Relaxed structures: PbSi4Ge5

Films of PbSi4Ge5 with (100) faces were cut to different thicknesses. Each has the bulk's composition, and bare surfaces. Indices refer to the conventional cell of the ordered crystal (I-4m2). On the cubic axes of the simpler crystal in which Si and Pb aren't told apart, (100) is of the type {110}. The in-plane lattice was held at the bulk's, and all atoms relaxed.

The (100) surface of PbSi4Ge5 (I-4m2), 4.1 Å film, relaxed in PBE:
20
Lattice="4.0539 0 0 0 29.0605 0 0 0 15.0255" pbc="T T F"
Pb 2.027 1.493 5.7
Ge 0 28.608 6.348
Ge 0 14.724 6.509
Si 2.027 16.206 6.817
Si 0 19.575 7.037
Ge 2.027 25.46 7.105
Si 2.027 23.105 7.244
Ge 0 3.961 7.291
Si 2.027 12.053 7.308
Ge 0 21.913 7.43
Ge 2.027 7.382 7.595
Ge 2.027 18.491 7.734
Si 0 26.583 7.718
Si 0 8.575 7.781
Ge 0 10.93 7.921
Si 2.027 5.045 7.989
Si 0 1.675 8.209
Ge 2.027 0.193 8.516
Ge 2.027 14.078 8.678
Pb 0 16.023 9.326

The (100) surface of PbSi4Ge5 (I-4m2), 6.1 Å film, relaxed in PBE (doubtful: the cells may differ in a second way, such as a distortion that only some of them made, so their differences needn't come from the stated change):
30
Lattice="4.0539 0 0 0 29.0605 0 0 0 17.051" pbc="T T F"
Ge 0 16.387 5.956
Si 2.027 12.056 6.179
Ge 0 25.686 6.171
Si 2.027 23.718 6.264
Pb 2.027 28.015 6.702
Ge 0 4.336 6.934
Ge 0 10.804 6.893
Si 2.027 17.357 6.994
Ge 0 22.487 7.023
Si 2.027 5.66 7.289
Ge 2.027 1.147 8.526
Si 0 2.488 8.526
Ge 2.027 7.729 8.526
Si 0 9.035 8.526
Ge 2.027 12.67 8.526
Pb 0 15.177 8.526
Ge 2.027 19.23 8.526
Si 0 20.539 8.526
Ge 2.027 24.662 8.526
Si 0 26.544 8.526
Si 2.027 5.66 9.762
Ge 0 22.487 10.028
Ge 0 4.336 10.117
Si 2.027 17.357 10.057
Ge 0 10.804 10.158
Pb 2.027 28.015 10.349
Si 2.027 23.718 10.787
Si 2.027 12.056 10.872
Ge 0 25.686 10.88
Ge 0 16.387 11.095

The (100) surface of PbSi4Ge5 (I-4m2), 8.1 Å film, relaxed in PBE (doubtful: the cells may differ in a second way, such as a distortion that only some of them made, so their differences needn't come from the stated change):
40
Lattice="4.0539 0 0 0 29.0605 0 0 0 19.0765" pbc="T T F"
Si 2.027 11.839 4.514
Ge 0 17.16 4.754
Ge 0 10.647 5.189
Si 2.027 17.883 5.992
Si 0 8.548 6.329
Ge 2.027 13.242 6.526
Pb 0 15.207 6.835
Ge 0 3.937 6.97
Ge 2.027 7.543 7.253
Si 2.027 5.134 7.724
Ge 0 10.36 8.056
Ge 2.027 18.942 8.142
Ge 0 25.726 8.126
Si 2.027 11.719 8.439
Pb 2.027 27.834 8.49
Si 2.027 23.815 8.818
Si 0 20.012 8.972
Si 0 2.706 9.124
Ge 0 22.43 9.258
Ge 2.027 1.392 9.534
Ge 0 15.922 9.542
Ge 2.027 7.899 9.819
Si 2.027 17.236 9.953
Si 2.027 5.482 10.105
Si 0 9.285 10.259
Pb 0 13.303 10.586
Si 0 26.249 10.638
Ge 0 4.411 10.934
Ge 2.027 11.196 10.95
Ge 2.027 24.89 11.021
Si 0 19.664 11.352
Ge 0 22.073 11.823
Ge 2.027 18.467 12.106
Pb 2.027 0.677 12.242
Ge 0 27.772 12.551
Si 2.027 23.078 12.748
Si 0 3.353 13.085
Ge 2.027 25.177 13.888
Ge 2.027 2.63 14.322
Si 0 26.369 14.562
